Relaxed structures: CaZn3Ga

Films of CaZn3Ga with (100) faces were cut to different thicknesses. Each has the bulk's composition, and bare surfaces. The in-plane lattice was held at the bulk's, and all atoms relaxed.

CaZn3Ga (I4mm), relaxed in r2SCAN:
{"group": "I4mm", "cell": {"a": 4.212, "c": 10.527}, "sites": [["Ca", "2a", 0, 0, 0.9998], ["Ga", "2a", 0, 0, 0.383], ["Zn", "2a", 0, 0, 0.617], ["Zn", "4b", 0, 0.5, 0.2493]]}

CaZn3Ga (I4mm), relaxed in PBEsol:
{"group": "I4mm", "cell": {"a": 4.17, "c": 10.522}, "sites": [["Ca", "2a", 0, 0, 0.9999], ["Ga", "2a", 0, 0, 0.3842], ["Zn", "2a", 0, 0, 0.6164], ["Zn", "4b", 0, 0.5, 0.249]]}

The (100) surface of CaZn3Ga (I4mm), 4.2 Å film, relaxed in r2SCAN:
10
Lattice="4.2116 0 0 0 10.5268 0 0 0 15.0848" pbc="T T F"
Zn 2.106 9.411 6.18
Ga 2.106 1.318 6.504
Zn 0 7.949 6.484
Ca 2.106 5.093 6.799
Zn 0 2.561 6.978
Zn 2.106 7.824 8.107
Ca 0 10.356 8.286
Zn 2.106 2.686 8.601
Ga 0 6.581 8.581
Zn 0 4.148 8.905

The (100) surface of CaZn3Ga (I4mm), 4.2 Å film, relaxed in PBEsol:
10
Lattice="4.1696 0 0 0 10.5224 0 0 0 15.0848" pbc="T T F"
Zn 2.085 9.342 6.255
Ga 2.085 1.271 6.392
Zn 0 7.906 6.57
Zn 0 2.624 6.787
Ca 2.085 5.178 6.805
Zn 2.085 7.886 8.298
Ca 0 10.439 8.28
Zn 2.085 2.645 8.515
Ga 0 6.533 8.693
Zn 0 4.081 8.83

The (100) surface of CaZn3Ga (I4mm), 6.3 Å film, relaxed in r2SCAN:
15
Lattice="4.2116 0 0 0 10.5268 0 0 0 17.1697" pbc="T T F"
Ga 2.106 1.419 6.214
Zn 0 2.603 6.382
Ca 2.106 5.043 6.578
Zn 2.106 9.451 6.588
Zn 0 8.069 6.901
Ca 0 0.218 8.585
Zn 2.106 2.551 8.585
Zn 0 3.805 8.585
Ga 0 6.223 8.585
Zn 2.106 7.769 8.585
Zn 0 8.069 10.268
Ca 2.106 5.043 10.592
Zn 2.106 9.451 10.582
Zn 0 2.603 10.787
Ga 2.106 1.419 10.956

The (100) surface of CaZn3Ga (I4mm), 6.3 Å film, relaxed in PBEsol:
15
Lattice="4.1696 0 0 0 10.5224 0 0 0 17.1697" pbc="T T F"
Ga 2.085 1.305 6.351
Zn 0 2.596 6.548
Zn 2.085 9.372 6.525
Ca 2.085 5.151 6.649
Zn 0 8.014 6.78
Ca 0 0.095 8.585
Zn 2.085 2.618 8.585
Zn 0 3.969 8.585
Ga 0 6.333 8.585
Zn 2.085 7.812 8.585
Zn 0 8.014 10.39
Ca 2.085 5.151 10.521
Zn 0 2.596 10.622
Zn 2.085 9.372 10.645
Ga 2.085 1.305 10.819

The (100) surface of CaZn3Ga (I4mm), 8.3 Å film, relaxed in r2SCAN:
20
Lattice="4.2116 0 0 0 10.5268 0 0 0 19.2545" pbc="T T F"
Zn 0 2.649 6.331
Ca 2.106 4.864 6.599
Zn 2.106 9.646 6.63
Ga 2.106 1.608 6.691
Zn 0 8.203 6.808
Ga 0 6.181 8.222
Zn 2.106 7.712 8.341
Ca 0 0.201 8.659
Zn 0 3.787 8.726
Zn 2.106 2.553 9.134
Zn 0 7.816 10.12
Zn 2.106 9.051 10.529
Ca 2.106 5.464 10.596
Zn 0 2.448 10.913
Ga 2.106 0.917 11.032
Zn 2.106 2.939 12.446
Zn 0 4.382 12.624
Ga 0 6.871 12.563
Ca 0 10.128 12.656
Zn 2.106 7.912 12.923

The (100) surface of CaZn3Ga (I4mm), 8.3 Å film, relaxed in PBEsol:
20
Lattice="4.1696 0 0 0 10.5224 0 0 0 19.2545" pbc="T T F"
Zn 0 2.693 6.372
Ca 2.085 4.871 6.631
Ga 2.085 1.583 6.678
Zn 2.085 9.625 6.66
Zn 0 8.191 6.826
Ga 0 6.18 8.252
Zn 2.085 7.702 8.365
Ca 0 0.194 8.657
Zn 0 3.796 8.736
Zn 2.085 2.548 9.109
Zn 0 7.809 10.146
Zn 2.085 9.057 10.518
Ca 2.085 5.455 10.597
Zn 0 2.441 10.889
Ga 2.085 0.919 11.002
Zn 2.085 2.93 12.428
Zn 0 4.364 12.595
Ga 0 6.844 12.577
Ca 0 10.132 12.624
Zn 2.085 7.954 12.883
